Crystal record: CaLa2InS (P4/mmm)

This crystal was derived from CaLa2InO (P4/mmm) by replacing O by S.

How was it computed?
We optimised the atoms and lattice with plane-wave PBEsol in our DFT code, keeping the symmetry. For comparison we relaxed it with the hybrid HSE06 (our DFT code) and the machine-learned potential SevenNet-0.

Computing times, on virtual CPUs of a shared AMD EPYC server
Method | k-points | One run
PBEsol (our DFT code) | 7×7×7 | 21 s on 1 CPU
MS0 (VASP) | 7×7×7 | not given
r2SCAN (VASP) | 7×7×7 | not given
HSE06 (our DFT code) | 6×6×6 | 46 s on 4 CPUs
SevenNet-0 | n/a | under 1 s on 1 CPU
One run is the wall time to compute the 5-atom cell from scratch, at fixed geometry with those k-points, plus any analysis of its bands, orbitals and charges, which differs between methods.

The formation energy's elemental references include the S8 molecule. HSE06 tends to make a metal's bands too wide and its moments too large, so a GGA is often nearer to measurement. The density of states is a broadened average over interpolated bands, and can be 20% or more from the value at the Fermi level itself.

What does the calculation predict?
Formation energy (eV/atom): PBEsol gives −0.953, HSE06 gives −1.062, SevenNet-0 gives −0.963
Volume per atom (Å³): PBEsol gives 31.17, HSE06 gives 32.35, SevenNet-0 gives 32.15
Bulk modulus (GPa): PBEsol gives 51, HSE06 gives 50, SevenNet-0 gives 55
Density of states at E_F (states/eV per atom): PBEsol gives 0.60, HSE06 gives 0.44
Shear modulus (GPa): PBEsol gives 28, HSE06 gives 30, SevenNet-0 gives 19
Debye temperature from elasticity (K): PBEsol gives 252, HSE06 gives 260, SevenNet-0 gives 208

It has no band gap in PBEsol, and the states at the Fermi level are mainly La d. It has none in HSE06 either. PBEsol in the program GPAW has no result, as it didn't converge within the allowed steps.

What is known of its stability?
At 0 K, PBEsol finds no imaginary vibration at the zone centre, though SevenNet-0 finds it unstable, with imaginary vibration in a supercell of 40 atoms (down to 45i cm⁻¹).

Where are the atoms?
The crystal is tetragonal (P4/mmm). Its primitive cell in POSCAR format:
CaLa2InS
1.0
5.4679 0 0
0 5.4679 0
0 0 5.212
S Ca In La
1 1 1 2
Direct
0 0 0.5
0 0 0
0.5 0.5 0
0 0.5 0.5
0.5 0 0.5